Relaxed structures: Ru2CuAl3

In Ru2CuAl3, a fraction x of the Ru atoms was replaced by Co. Every composition used one cell of 12 atoms with 4 of these sites, and the atoms and the lattice relaxed.

CoRu3Cu2Al6 (I4mm), relaxed in PBEsol (VASP):
{"group": "I4mm", "cell": {"a": 4.236, "c": 17.119}, "sites": [["Al", "4b", 0, 0.5, 0.0866], ["Al", "4b", 0, 0.5, 0.2496], ["Al", "4b", 0, 0.5, 0.4143], ["Co", "2a", 0, 0, 0.1632], ["Cu", "2a", 0, 0, 0.0015], ["Cu", "2a", 0, 0, 0.5003], ["Ru", "2a", 0, 0, 0.3355], ["Ru", "2a", 0, 0, 0.663], ["Ru", "2a", 0, 0, 0.8355]]}

CoRuCuAl3 (I4/mmm), relaxed in PBEsol (VASP):
{"group": "I4/mmm", "cell": {"a": 4.137, "c": 17.504}, "sites": [["Al", "4d", 0, 0.5, 0.25], ["Al", "8g", 0, 0.5, 0.0871], ["Co", "4e", 0, 0, 0.1672], ["Cu", "2a", 0, 0, 0], ["Cu", "2b", 0, 0, 0.5], ["Ru", "4e", 0, 0, 0.3344]]}

Co3RuCu2Al6 (I4mm), relaxed in PBEsol (VASP):
{"group": "I4mm", "cell": {"a": 4.065, "c": 17.654}, "sites": [["Al", "4b", 0, 0.5, 0.0895], ["Al", "4b", 0, 0.5, 0.2483], ["Al", "4b", 0, 0.5, 0.4124], ["Co", "2a", 0, 0, 0.1669], ["Co", "2a", 0, 0, 0.3307], ["Co", "2a", 0, 0, 0.6673], ["Cu", "2a", 0, 0, 0.0003], ["Cu", "2a", 0, 0, 0.5026], ["Ru", "2a", 0, 0, 0.832]]}
